Pb3HgS2Te2 (P4/mmm)

This crystal was built from Pb3SnS2Te2 (P4/mmm; itself made from Pb3SnTe4 by substitution) by replacing Sn by Hg.

We optimised the atoms and lattice with plane-wave PBE in VASP, keeping the symmetry. For comparison we relaxed it with the machine-learned potential PET-MAD-S 1.6.

Computing times, on virtual CPUs of a shared server
Method | k-points | One run
PBE (VASP) | 8×8×3 | 2.3 min on 2 CPUs
r2SCAN (VASP) | 8×8×3 | 5 min on 4 CPUs
PET-MAD-S 1.6 | n/a | under 1 s on 1 CPU
One run is the wall time to compute the 8-atom cell from scratch, at fixed geometry with those k-points, plus any analysis of its bands, orbitals and charges, which differs between methods.

A machine-learned potential finds that this structure, once disturbed, distorts and gains at least 45 meV per atom. The density of states is a broadened average over interpolated bands, and can be 20% or more from the value at the Fermi level itself. The formation energy's elemental references include the S8 molecule.

The crystal is tetragonal (P4/mmm). Its primitive cell in JSON:
{"lattice_angstrom": [[4.3135, 0.0, 0.0], [0.0, 4.3135, 0.0], [0.0, 0.0, 13.1045]], "species": ["S", "S", "Hg", "Te", "Te", "Pb", "Pb", "Pb"], "fractional": [[0.0, 0.0, 0.2711], [0.0, 0.0, 0.7289], [0.0, 0.0, 0.0], [0.5, 0.5, 0.0], [0.5, 0.5, 0.5], [0.5, 0.5, 0.7467], [0.0, 0.0, 0.5], [0.5, 0.5, 0.2533]]}

Property | PBE | PET-MAD-S 1.6
Formation energy (eV/atom) | −0.294 | −0.429
Volume per atom (Å³) | 30.48 | 29.96
Density of states at E_F (states/eV per atom) | 0.32 | n/a

It has no band gap in PBE.

At 0 K, PET-MAD-S 1.6 finds it unstable, with imaginary vibration at the zone centre (down to 74i cm⁻¹).